Relaxed structures: ScInN2

Hydrostatic pressure was applied to ScInN2. The atoms and the lattice relaxed at each pressure.

ScInN2 (R-3m), at 6 GPa, relaxed in PBEsol:
{"group": "R-3m", "cell": {"a": 3.219, "c": 15.387}, "sites": [["In", "3a", 0, 0, 0], ["N", "6c", 0, 0, 0.2456], ["Sc", "3b", 0, 0, 0.5]]}
